Relaxed structures: Co3NiSi8

Biaxial strain was applied to Co3NiSi8 in the (001) plane. Positive strain is tensile. Indices refer to the conventional cell of the ordered crystal (Cmmm). On the cubic axes of the simpler crystal in which Co and Ni aren't told apart, (001) is of the type {110}. The atoms and the rest of the lattice relaxed, so that the only stress is the imposed one.

Co3NiSi8 (Cmmm), -1.5% biaxial strain in the (001) plane, relaxed in PBEsol (VASP):
{"group": "Cmmm", "cell": {"a": 7.426, "b": 10.486, "c": 3.808}, "sites": [["Co", "2c", 0, 0.5, 0.5], ["Co", "4e", 0.25, 0.25, 0], ["Ni", "2d", 0, 0, 0.5], ["Si", "4i", 0, 0.1258, 0], ["Si", "4i", 0, 0.3772, 0], ["Si", "8q", 0.2466, 0.3723, 0.5]]}

Co3NiSi8 (Cmmm), -3% biaxial strain in the (001) plane, relaxed in PBEsol (VASP):
{"group": "Cmmm", "cell": {"a": 7.313, "b": 10.326, "c": 3.852}, "sites": [["Co", "2c", 0, 0.5, 0.5], ["Co", "4e", 0.25, 0.25, 0], ["Ni", "2d", 0, 0, 0.5], ["Si", "4i", 0, 0.1242, 0], ["Si", "4i", 0, 0.3787, 0], ["Si", "8q", 0.2467, 0.3709, 0.5]]}

Co3NiSi8 (Cmmm), -4.5% biaxial strain in the (001) plane, relaxed in PBEsol (VASP):
{"group": "Cmmm", "cell": {"a": 7.199, "b": 10.166, "c": 3.896}, "sites": [["Co", "2c", 0, 0.5, 0.5], ["Co", "4e", 0.25, 0.25, 0], ["Ni", "2d", 0, 0, 0.5], ["Si", "4i", 0, 0.1226, 0], ["Si", "4i", 0, 0.3801, 0], ["Si", "8q", 0.2467, 0.3697, 0.5]]}

Co3NiSi8 (Cmmm), -4.5% biaxial strain in the (001) plane, other dimensions held, relaxed in PBEsol (VASP):
{"group": "Cmmm", "cell": {"a": 7.199, "b": 10.166, "c": 3.758}, "sites": [["Co", "2c", 0, 0.5, 0.5], ["Co", "4e", 0.25, 0.25, 0], ["Ni", "2d", 0, 0, 0.5], ["Si", "4i", 0, 0.1244, 0], ["Si", "4i", 0, 0.3783, 0], ["Si", "8q", 0.247, 0.3714, 0.5]]}
